Relaxed structures: V9W4

In V9W4, every W atom was replaced by Cr, Nb, Mo or Re. Each began in the structure of V9W4, and the atoms and the lattice relaxed within its symmetry.

V9W4 (R-3m), spin-polarized, relaxed in r2SCAN (doubtful):
{"group": "R-3m", "cell": {"a": 4.888, "c": 26.627}, "sites": [["V", "3a", 0, 0, 0], ["V", "6c", 0, 0, 0.457], ["V", "18h", 0.003, 0.5015, 0.4096], ["W", "6c", 0, 0, 0.1677], ["W", "6c", 0, 0, 0.352]]}

V9Cr4 (R-3m), relaxed in r2SCAN (doubtful: the run may have ended in a false, metastable or unconverged electronic or spin state):
{"group": "R-3m", "cell": {"a": 4.807, "c": 25.269}, "sites": [["Cr", "6c", 0, 0, 0.1682], ["Cr", "6c", 0, 0, 0.353], ["V", "3a", 0, 0, 0], ["V", "6c", 0, 0, 0.4584], ["V", "18h", 0.0052, 0.5026, 0.4103]]}

V9Nb4 (R-3m), relaxed in r2SCAN:
{"group": "R-3m", "cell": {"a": 4.985, "c": 27.178}, "sites": [["Nb", "6c", 0, 0, 0.1675], ["Nb", "6c", 0, 0, 0.3527], ["V", "3a", 0, 0, 0], ["V", "6c", 0, 0, 0.4568], ["V", "18h", 0.0015, 0.5007, 0.4093]]}

V9Mo4 (R-3m), relaxed in r2SCAN:
{"group": "R-3m", "cell": {"a": 4.918, "c": 26.339}, "sites": [["Mo", "6c", 0, 0, 0.1678], ["Mo", "6c", 0, 0, 0.3529], ["V", "3a", 0, 0, 0], ["V", "6c", 0, 0, 0.4566], ["V", "18h", 0.003, 0.5015, 0.4096]]}

V9Re4 (R-3m), relaxed in r2SCAN:
{"group": "R-3m", "cell": {"a": 4.828, "c": 26.202}, "sites": [["Re", "6c", 0, 0, 0.1674], ["Re", "6c", 0, 0, 0.3528], ["V", "3a", 0, 0, 0], ["V", "6c", 0, 0, 0.4567], ["V", "18h", 0.0043, 0.5022, 0.4098]]}

V9Cr4 (R-3m), held on the lattice of V9W4, spin-polarized, relaxed in PBEsol:
{"group": "R-3m", "cell": {"a": 4.867, "c": 26.356}, "sites": [["Cr", "6c", 0, 0, 0.1686], ["Cr", "6c", 0, 0, 0.3527], ["V", "3a", 0, 0, 0], ["V", "6c", 0, 0, 0.4578], ["V", "18h", 0.0041, 0.502, 0.4105]]}

V9Cr4 (R-3m), held on the lattice of V9W4, spin-polarized, relaxed in r2SCAN (doubtful):
{"group": "R-3m", "cell": {"a": 4.887, "c": 26.631}, "sites": [["Cr", "6c", 0, 0, 0.1686], ["Cr", "6c", 0, 0, 0.3529], ["V", "3a", 0, 0, 0], ["V", "6c", 0, 0, 0.4557], ["V", "18h", 0.0046, 0.5023, 0.4095]]}
